Relaxed structures: Ni6AuAg3In2

In Ni6AuAg3In2, a fraction x of the In atoms was replaced by Sn. Every composition used one cell of 12 atoms with 2 of these sites, and the atoms and the lattice relaxed.

Ni6AuAg3In2 (P3m1), relaxed in PBEsol (our DFT code):
{"group": "P3m1", "cell": {"a": 4.903, "c": 8.909}, "sites": [["Ag", "1a", 0, 0, 0.2534], ["Ag", "1b", "1/3", "2/3", 0.4058], ["Ag", "1c", "2/3", "1/3", 0.253], ["Au", "1a", 0, 0, 0.75], ["In", "1b", "1/3", "2/3", 0.083], ["In", "1c", "2/3", "1/3", 0.7506], ["Ni", "3d", 0.3323, 0.1661, 0.9952], ["Ni", "3d", 0.3329, 0.1665, 0.5062]]}

Ni6AuAg3In2 (P3m1), relaxed in N12 (VASP):
{"group": "P3m1", "cell": {"a": 4.931, "c": 8.93}, "sites": [["Ag", "1a", 0, 0, 0.2539], ["Ag", "1b", "1/3", "2/3", 0.4063], ["Ag", "1c", "2/3", "1/3", 0.2535], ["Au", "1a", 0, 0, 0.7505], ["In", "1b", "1/3", "2/3", 0.0753], ["In", "1c", "2/3", "1/3", 0.7513], ["Ni", "3d", 0.3327, 0.1663, 0.9961], ["Ni", "3d", 0.3333, 0.1667, 0.507]]}

Ni6AuAg3In2 (P3m1), relaxed in HSE06 (our DFT code):
{"group": "P3m1", "cell": {"a": 4.968, "c": 8.954}, "sites": [["Ag", "1a", 0, 0, 0.255], ["Ag", "1b", "1/3", "2/3", 0.4021], ["Ag", "1c", "2/3", "1/3", 0.2545], ["Au", "1a", 0, 0, 0.7517], ["In", "1b", "1/3", "2/3", 0.066], ["In", "1c", "2/3", "1/3", 0.7527], ["Ni", "3d", 0.3328, 0.1664, 0.9968], ["Ni", "3d", 0.3339, 0.167, 0.5092]]}

Ni6AuAg3InSn (P3m1), relaxed in PBEsol (our DFT code):
{"group": "P3m1", "cell": {"a": 4.937, "c": 8.845}, "sites": [["Ag", "1a", 0, 0, 0.2582], ["Ag", "1b", "1/3", "2/3", 0.3984], ["Ag", "1c", "2/3", "1/3", 0.2581], ["Au", "1a", 0, 0, 0.7525], ["In", "1c", "2/3", "1/3", 0.7549], ["Ni", "3d", 0.3324, 0.1662, 0.0014], ["Ni", "3d", 0.3333, 0.1666, 0.5089], ["Sn", "1b", "1/3", "2/3", 0.0469]]}

Ni6AuAg3InSn (P3m1), relaxed in N12 (VASP):
{"group": "P3m1", "cell": {"a": 4.949, "c": 8.894}, "sites": [["Ag", "1a", 0, 0, 0.2582], ["Ag", "1b", "1/3", "2/3", 0.3977], ["Ag", "1c", "2/3", "1/3", 0.2581], ["Au", "1a", 0, 0, 0.7528], ["In", "1c", "2/3", "1/3", 0.7552], ["Ni", "3d", 0.3328, 0.1664, 0.0018], ["Ni", "3d", 0.3337, 0.1668, 0.5097], ["Sn", "1b", "1/3", "2/3", 0.0437]]}

Ni6AuAg3InSn (P3m1), relaxed in HSE06 (our DFT code):
{"group": "P3m1", "cell": {"a": 4.979, "c": 8.957}, "sites": [["Ag", "1a", 0, 0, 0.2599], ["Ag", "1b", "1/3", "2/3", 0.3986], ["Ag", "1c", "2/3", "1/3", 0.26], ["Au", "1a", 0, 0, 0.753], ["In", "1c", "2/3", "1/3", 0.7559], ["Ni", "3d", 0.3333, 0.1667, 0.0019], ["Ni", "3d", 0.3341, 0.1671, 0.512], ["Sn", "1b", "1/3", "2/3", 0.0306]]}

Ni6AuAg3Sn2 (P3m1), relaxed in PBEsol (our DFT code):
{"group": "P3m1", "cell": {"a": 4.942, "c": 8.818}, "sites": [["Ag", "1a", 0, 0, 0.2582], ["Ag", "1b", "1/3", "2/3", 0.3971], ["Ag", "1c", "2/3", "1/3", 0.2573], ["Au", "1a", 0, 0, 0.752], ["Ni", "3d", 0.3328, 0.1664, 0.9989], ["Ni", "3d", 0.3348, 0.1674, 0.5103], ["Sn", "1b", "1/3", "2/3", 0.0534], ["Sn", "1c", "2/3", "1/3", 0.7546]]}

Ni6AuAg3Sn2 (P3m1), relaxed in N12 (VASP):
{"group": "P3m1", "cell": {"a": 4.961, "c": 8.841}, "sites": [["Ag", "1a", 0, 0, 0.2583], ["Ag", "1b", "1/3", "2/3", 0.3976], ["Ag", "1c", "2/3", "1/3", 0.2574], ["Au", "1a", 0, 0, 0.7526], ["Ni", "3d", 0.3333, 0.1667, 0.9993], ["Ni", "3d", 0.3354, 0.1677, 0.5114], ["Sn", "1b", "1/3", "2/3", 0.047], ["Sn", "1c", "2/3", "1/3", 0.7551]]}
